Magnetic moments of Lu4Mn5Fe3 (P63/mmc)

The starting structure is that of HfMn2 (P63/mmc), with the Mn on one of its sites replaced by Fe, and Hf replaced by Lu.

Method
VASP relaxed the atoms and the lattice in PBE, with PBE PAW potentials (Mn_pv, Fe_pv, Lu_3), a 520 eV cutoff, Gaussian smearing of 0.1 eV and 6×6×2 k-points along the computed cell's own vectors. The spins are collinear and spin–orbit coupling is left out, so no moment has an orbital part. An atom's moment is the part within a sphere round it, so the atoms' moments needn't add up to the cell's. In a test, such moments on V to Ni lay typically 0.2 to 0.4 μB from measured ordered moments.

Computing times, on virtual CPUs of a shared Intel Xeon server
Method | k-points | Work | Runs | Total CPU time
PBE (VASP) | 6×6×2 | 1 cell of 24 atoms, relaxed | 4 | 6 h
A total includes any relaxation, mostly from another method's geometry, and further runs for band edges, spin states, other properties or references, whose cells and meshes can differ.

The PBE formation energy is against the pure elements, each relaxed by the same method, and has no fitted corrections. In a test on known compounds, such values lay typically 0.05 eV per atom from measured enthalpies, and over 0.18 in one case of ten. It doesn't show whether the crystal is stable against other compounds.

Results
Property | Method and value
Net spin moment of the 24-atom cell | PBE gives 11.03 μB
Formation energy | PBE gives −0.057 eV/atom
Volume | PBE gives 15.23 Å³ per atom

In PBE the state given has antiparallel spins that don't cancel, and no gap or one of under 0.1 eV. Its spins started with sizes of 4 μB on Mn and 3 μB on Fe. The crystal was relaxed from a start with parallel spins. No other order was tried, so the true one is left open. The relaxation kept the symmetry of the atoms and their starting spins. Any distortions of under 0.02 Å were then averaged out.

Structure
The crystal is hexagonal, P63/mmc (No. 194), with a = 5.061 Å, c = 16.477 Å. These and the sites are of the conventional cell, and the computed one has 24 atoms.

Element | Site | Position | Spin moment in PBE (μB)
Mn | 4f | 1/3, 2/3, 0.1298 | 1.84
Mn | 6h | 0.1580, 0.3161, 1/4 | −0.75
Fe | 6g | 0, 1/2, 0 | 1.68
Lu | 4e | 0, 0, 0.0922 | −0.27
Lu | 4f | 2/3, 1/3, 0.1558 | −0.12